Computed properties of In2Fe2CSe (P4mm)

The starting structure is that of LiFeP (P4/nmm), with P replaced by equal parts of C and Se and Li replaced by In in one ordered arrangement.

How was it computed?
The geometry is from PBEsol (VASP, 520 eV cutoff) under symmetry constraints. Values from the machine-learned potential PET-OMat-S follow a separate relaxation.

Computing times, on virtual CPUs of a shared server
Method | k-points | One run
PBEsol (VASP) | 10×10×5 | 2.9 min on 1 CPU
revTPSS (VASP) | 10×10×5 | 4.4 min on 2 CPUs
PET-OMat-S | n/a | under 1 s on 1 CPU
One run is the wall time to compute the 6-atom cell from scratch, at fixed geometry with those k-points, plus any analysis of its bands, orbitals and charges, which differs between methods.

The density of states is a broadened average over interpolated bands, and can be 20% or more from the value at the Fermi level itself. The properties listed below are for a state with no moment on Fe. The formation energy's elemental references include diamond-cubic C.

Where are the atoms?
The crystal is tetragonal (P4mm). Its primitive cell in POSCAR format:
In2Fe2CSe
1.0
-3.5707 0 0
0 -3.5707 0
0 0 8.1478
C Fe Se In
1 2 1 2
Direct
0.5 0.5 0.1191
0 0.5 0.0558
0.5 0 0.0558
0 0 0.8723
0 0 0.3222
0.5 0.5 0.5749

What does the calculation predict?
Method | Formation energy (eV/atom) | Volume per atom (Å³) | Bulk modulus (GPa) | Density of states at E_F (states/eV per atom)
PBEsol | 0.043 | 17.31 | n/a | 0.52
PET-OMat-S | 0.052 | 18.45 | 52 | n/a

It has no band gap in PBEsol, and the states at the Fermi level are mainly Fe d.

What is known of its stability?
At 0 K, PET-OMat-S finds no imaginary vibration in a supercell of 24 atoms. In PBEsol it is unstable against its elements.